HfNb3Ge4 (Pmmn)

This crystal was built from HfTi3Si4 (Pmm2; itself made from TiSi by substitution) by replacing Ti by Nb, then replacing Si by Ge.

We optimised the atoms and lattice with plane-wave PBEsol in GPAW, keeping the symmetry. For comparison we relaxed it with the machine-learned potential MACE-MPA-0.

Computing times, on virtual CPUs of a shared server
Method | k-points | One run
PBEsol (GPAW) | 10×5×4 | 3.9 min on 8 CPUs
r2SCAN (VASP) | 10×5×4 | not given
MACE-MPA-0 | n/a | under 1 s on 1 CPU
One run is the wall time to compute the 16-atom cell from scratch, at fixed geometry with those k-points, plus any analysis of its bands, orbitals and charges, which differs between methods.

A machine-learned potential finds that this structure, once disturbed, distorts and gains at least 33 meV per atom. The density of states is a broadened average over interpolated bands, and can be 20% or more from the value at the Fermi level itself.

The crystal is orthorhombic (Pmmn). Its primitive cell in POSCAR format:
HfNb3Ge4
1.0
3.6271 0 0
0 7.7463 0
0 0 9.6151
Ge Nb Hf
8 6 2
Direct
0 0.7454 0.278
0 0.2546 0.278
0.5 0.2454 0.0228
0.5 0.7546 0.0228
0 0.7511 0.7735
0 0.2489 0.7735
0.5 0.2511 0.5272
0.5 0.7489 0.5272
0.5 0.5 0.2812
0 0 0.0195
0 0.5 0.5256
0.5 0.5 0.7716
0.5 0 0.7751
0 0 0.5291
0 0.5 0.0266
0.5 0 0.2741

Method | Formation energy (eV/atom) | Volume per atom (Å³) | Bulk modulus (GPa) | Density of states within 0.4 eV of E_F (states/eV per atom)
PBEsol | −0.357 | 16.88 | n/a | 0.50
MACE-MPA-0 | −0.287 | 17.36 | 159 | n/a

It has no band gap in PBEsol, and the states at the Fermi level are mainly Nb d.

At 0 K, MACE-MPA-0 finds it unstable, with imaginary vibration at the zone centre (down to 54i cm⁻¹).